HoNi4C4 (P42/nmc)

The starting structure is that of LuRh4B4 (P42/nmc), with Lu replaced by Ho, Rh replaced by Ni, and B replaced by C.

Method
VASP relaxed the atoms and the lattice in PBE, with PBE PAW potentials (C, Ni_pv, Ho_3), a 520 eV cutoff, Gaussian smearing of 0.1 eV and 6×6×4 k-points along the computed cell's own vectors. The spins are collinear and spin–orbit coupling is left out, so no moment has an orbital part. An atom's moment is the part within a sphere round it, so the atoms' moments needn't add up to the cell's. In a test, a search of spin orders like the one below ended with antiparallel spins for three in four known antiferromagnets, and with parallel ones for seven in eight ferromagnets.

Computing times, on virtual CPUs of a shared Intel Xeon server
Method | k-points | Work | Runs | Total CPU time
PBE (VASP) | 6×6×4 | 1 cell of 18 atoms, relaxed | 5 | 2.4 h
A total includes any relaxation, mostly from another method's geometry, and further runs for band edges, spin states, other properties or references, whose cells and meshes can differ.

A machine-learned potential finds that the relaxed structure, once disturbed, distorts and gains about 72 meV per atom or more. The 4f electrons of Ho are frozen in the core, as in Ho³⁺, so no computed moment includes theirs. By Hund's rules the free ion has 10 μB, from spin and orbit together, and a crystal's field can lower that. The PBE formation energy is against the pure elements, each relaxed by the same method, and has no fitted corrections. In a test on known compounds, such values lay typically 0.05 eV per atom from measured enthalpies, and over 0.18 in one case of ten.

Structure
The crystal is tetragonal, P42/nmc (No. 137, origin choice 1), with a = 4.862 Å, c = 7.256 Å. These and the sites are of the conventional cell, and the computed one has 18 atoms.

Element | Site | Position | Spin moment in PBE, without the 4f electrons of Ho (μB)
C | 8g | 0.3559, 0, 0.3593 | 0.02
Ni | 8g | 0, 0.2469, 0.3558 | 0.13
Ho | 2a | 0, 0, 0 | −0.01

Results
Property | Method and value
Net spin moment of the 18-atom cell, without the 4f electrons of Ho | PBE gives 1.22 μB
Formation energy | PBE gives 0.188 eV/atom
Volume | PBE gives 9.53 Å³ per atom

In PBE the state given has parallel spins, and no gap or one of under 0.1 eV. Its spins started with sizes of 1.5 μB on Ni. The crystal was first relaxed from a start with parallel spins, and two other patterns of signs were then tried at that geometry. The first state is the one given. The nearest other had no atom with a moment of 0.1 μB or more, with a net moment of 0.00 μB for this cell, and lay 2 meV per atom of Ni above it. So small a difference leaves the true order open. The relaxation kept the symmetry of the atoms and their starting spins. Any distortions of under 0.02 Å were then averaged out.

As the formation energy is positive, the crystal is unstable against its elements in this method.